Relaxed structures: RuCoAl

One point defect at a time was put into RuCoAl: Al vacancy; Ru vacancy; Al-on-Ru antisite. The perfect cell has 24 atoms. Its lattice was held, and the atoms relaxed.

A neutral Al vacancy in RuCoAl (F-43m), 24-atom cell, spin-polarized, relaxed in PBEsol:
{"group": "F-43m", "cell": {"a": 11.308}, "sites": [["Al", "4b", 0, 0, 0.5], ["Al", "24g", 0.0342, 0.25, 0.75], ["Co", "4c", 0.25, 0.25, 0.25], ["Co", "4d", 0.25, 0.25, 0.75], ["Co", "24f", 0, 0, 0.2629], ["Ru", "16e", 0.0826, 0.0826, 0.9174], ["Ru", "16e", 0.128, 0.128, 0.372]]}

A neutral Ru vacancy in RuCoAl (F-43m), 24-atom cell, spin-polarized, relaxed in PBEsol:
{"group": "R3m", "cell": {"a": 7.996, "c": 19.586}, "sites": [["Al", "3a", 0, 0, 0.3016], ["Al", "3a", 0, 0, 0.8845], ["Al", "9b", 0.0498, 0.5249, 0.8613], ["Al", "9b", 0.1797, 0.3594, 0.7232], ["Co", "3a", 0, 0, 0.1149], ["Co", "3a", 0, 0, 0.6355], ["Co", "9b", 0.0291, 0.5145, 0.6309], ["Co", "9b", 0.176, 0.3519, 0.4691], ["Ru", "3a", 0, 0, 0.7562], ["Ru", "9b", 0.0175, 0.5088, 0.2553], ["Ru", "9b", 0.2189, 0.1094, 0.4089]]}

A neutral Al-on-Ru antisite in RuCoAl (F-43m), 24-atom cell, spin-polarized, relaxed in PBEsol:
{"group": "F-43m", "cell": {"a": 11.308}, "sites": [["Al", "4c", 0.25, 0.25, 0.25], ["Al", "16e", 0.1194, 0.1194, 0.3806], ["Al", "16e", 0.1263, 0.1263, 0.8737], ["Co", "16e", 0.124, 0.124, 0.124], ["Co", "16e", 0.1247, 0.1247, 0.6247], ["Ru", "4d", 0.25, 0.25, 0.75], ["Ru", "24f", 0, 0, 0.2479]]}
